Relaxed structures: InScZnO4

One point defect at a time was put into InScZnO4: Zn vacancy; In-on-Zn antisite. The perfect cell has 49 atoms. Its lattice was held, and the atoms relaxed.

A neutral Zn vacancy in InScZnO4 (R3m), 49-atom cell, spin-polarized, relaxed in PBEsol:
{"group": "R3", "cell": {"a": 8.981, "c": 26.381}, "sites": [["In", "3a", 0, 0, 0.7159], ["In", "9b", 0.0485, 0.2383, 0.3826], ["In", "9b", 0.1433, 0.7149, 0.7136], ["O", "3a", 0, 0, 0.0119], ["O", "3a", 0, 0, 0.422], ["O", "3a", 0, 0, 0.5825], ["O", "3a", 0, 0, 0.8412], ["O", "9b", 0.0411, 0.235, 0.2487], ["O", "9b", 0.0441, 0.2356, 0.6769], ["O", "9b", 0.0451, 0.2372, 0.5001], ["O", "9b", 0.0486, 0.2391, 0.0877], ["O", "9b", 0.1027, 0.7266, 0.5793], ["O", "9b", 0.1418, 0.7121, 0.4225], ["O", "9b", 0.1441, 0.713, 0.0103], ["O", "9b", 0.1459, 0.7167, 0.8338], ["Sc", "3a", 0, 0, 0.5008], ["Sc", "9b", 0.0496, 0.238, 0.1663], ["Sc", "9b", 0.1427, 0.7143, 0.5024], ["Zn", "9b", 0.0411, 0.2344, 0.6029], ["Zn", "9b", 0.1426, 0.7087, 0.9363]]}

A neutral In-on-Zn antisite in InScZnO4 (R3m), 49-atom cell, relaxed in PBEsol:
{"group": "R3", "cell": {"a": 8.981, "c": 26.381}, "sites": [["In", "3a", 0, 0, 0.7124], ["In", "3a", 0, 0, 0.9337], ["In", "9b", 0.0457, 0.2372, 0.3813], ["In", "9b", 0.1412, 0.7152, 0.7164], ["O", "3a", 0, 0, 0.012], ["O", "3a", 0, 0, 0.422], ["O", "3a", 0, 0, 0.5813], ["O", "3a", 0, 0, 0.8405], ["O", "9b", 0.0445, 0.2364, 0.2481], ["O", "9b", 0.0475, 0.238, 0.502], ["O", "9b", 0.0477, 0.2387, 0.0889], ["O", "9b", 0.0483, 0.2398, 0.6763], ["O", "9b", 0.134, 0.7164, 0.5811], ["O", "9b", 0.1408, 0.7127, 0.0102], ["O", "9b", 0.1417, 0.7132, 0.8347], ["O", "9b", 0.1473, 0.7151, 0.4219], ["Sc", "3a", 0, 0, 0.5007], ["Sc", "9b", 0.0467, 0.2377, 0.1679], ["Sc", "9b", 0.1415, 0.7151, 0.4989], ["Zn", "9b", 0.0421, 0.2329, 0.6022], ["Zn", "9b", 0.1443, 0.7095, 0.9361]]}
